Crystal record: CoAuAs2S2 (P21)

The starting structure is that of PtAsS (P2_13), with Pt replaced by equal parts of Co and Au in one ordered arrangement.

Structure relaxed by PBE in the program VASP. Relaxed separately: the machine-learned potential MACE-MPA-0.

Computing times, on virtual CPUs of a shared server
Method | k-points | One run
PBE (VASP) | 5×5×5 | 5 min on 1 CPU
MACE-MPA-0 | n/a | under 1 s on 1 CPU
One run is the wall time to compute the 12-atom cell from scratch, at fixed geometry with those k-points, plus any analysis of its bands, orbitals and charges, which differs between methods.

The density of states is a broadened average over interpolated bands, and can be 20% or more from the value at the Fermi level itself. The properties listed below are for a state with no moment on Co. The formation energy's elemental references include the S8 molecule.

The crystal is monoclinic, P21 (No. 4), with a = 5.877 Å, b = 5.914 Å, c = 5.964 Å, β = 90.1°. Its sites are S 2a (0.154, 0.594, 0.365), 2a (0.625, 0.373, 0.087); Co 2a (0.255, 0.504, 0.004); As 2a (0.355, 0.398, 0.639), 2a (0.121, 0.128, 0.091); Au 2a (0.245, 0.003, 0.497).

At 0 K, PBE finds no imaginary vibration at the zone centre.

Property | PBE | MACE-MPA-0
Formation energy (eV/atom) | −0.174 | −0.239
Volume per atom (Å³) | 17.27 | 16.97
Bulk modulus (GPa) | n/a | 111
Density of states within 0.4 eV of E_F (states/eV per atom) | 0.52 | n/a
Highest phonon at Γ (cm⁻¹) | 303 | 327

It has no band gap in PBE.